Relaxed structures: Sn5SSe9

In Sn5SSe9, every Sn atom was replaced by Ge or Zr. Each began in the structure of Sn5SSe9, and the atoms and the lattice relaxed within its symmetry.

Zr5SSe9 (P3m1), held on the lattice of Sn5SSe9, relaxed in PBE+D3(BJ) (VASP):
{"group": "P3m1", "cell": {"a": 3.826, "c": 29.907}, "sites": [["S", "1a", 0, 0, 0.2487], ["Se", "1a", 0, 0, 0.0538], ["Se", "1a", 0, 0, 0.45], ["Se", "1a", 0, 0, 0.6512], ["Se", "1a", 0, 0, 0.8525], ["Se", "1b", "1/3", "2/3", 0.1508], ["Se", "1b", "1/3", "2/3", 0.3456], ["Se", "1b", "1/3", "2/3", 0.5469], ["Se", "1b", "1/3", "2/3", 0.7482], ["Se", "1b", "1/3", "2/3", 0.9495], ["Zr", "1c", "2/3", "1/3", 0.0016], ["Zr", "1c", "2/3", "1/3", 0.204], ["Zr", "1c", "2/3", "1/3", 0.3978], ["Zr", "1c", "2/3", "1/3", 0.5991], ["Zr", "1c", "2/3", "1/3", 0.8003]]}
